Computed properties of ZrMoSe2Te2 (Cm)

The starting structure is that of MoSe2 (R3m), with half of the Mo replaced by Zr and half of the Se replaced by Te in one ordered arrangement.

We optimised the atoms and lattice with plane-wave PBE+D3(BJ) in GPAW, keeping the symmetry.

Computing times, on virtual CPUs of a shared server
Method | k-points | One run
PBE+D3(BJ) (GPAW) | 11×6×11 | 4.3 min on 8 CPUs
One run is the wall time to compute the 6-atom cell from scratch, at fixed geometry with those k-points, plus any analysis of its bands, orbitals and charges, which differs between methods.

The density of states is a broadened average over interpolated bands, and can be 20% or more from the value at the Fermi level itself.

Formation energy (eV/atom): PBE+D3(BJ) gives −0.651
Volume per atom (Å³): PBE+D3(BJ) gives 23.85
Density of states at E_F (states/eV per atom): PBE+D3(BJ) gives 0.53

It has no band gap in PBE+D3(BJ), and the states at the Fermi level are mainly Mo d and Zr d.

The crystal is monoclinic (Cm). Its primitive cell in JSON:
{"lattice_angstrom": [[0.0, 3.2129, 0.0], [6.3368, 0.0, -0.0065], [-1.5617, -1.6064, -7.0283]], "species": ["Se", "Se", "Zr", "Mo", "Te", "Te"], "fractional": [[0.1206, 0.7326, 0.2412], [0.8795, 0.619, 0.7589], [0.9991, 0.3578, 0.9982], [0.5012, 0.8303, 0.0024], [0.6443, 0.2205, 0.2885], [0.3564, 0.0734, 0.7128]]}